Relaxed structures: KAg2PS4

In KAg2PS4, a fraction x of the P atoms was replaced by Nb. Every composition used one cell of 24 atoms with 3 of these sites, and the atoms and the lattice relaxed.

KAg2PS4 (I222), relaxed in PBE (VASP):
{"group": "I222", "cell": {"a": 6.612, "b": 6.614, "c": 8.571}, "sites": [["Ag", "4j", 0, 0.5, 0.2499], ["K", "2a", 0, 0, 0], ["P", "2c", 0, 0, 0.5], ["S", "8k", 0.1821, 0.1821, 0.6372]]}
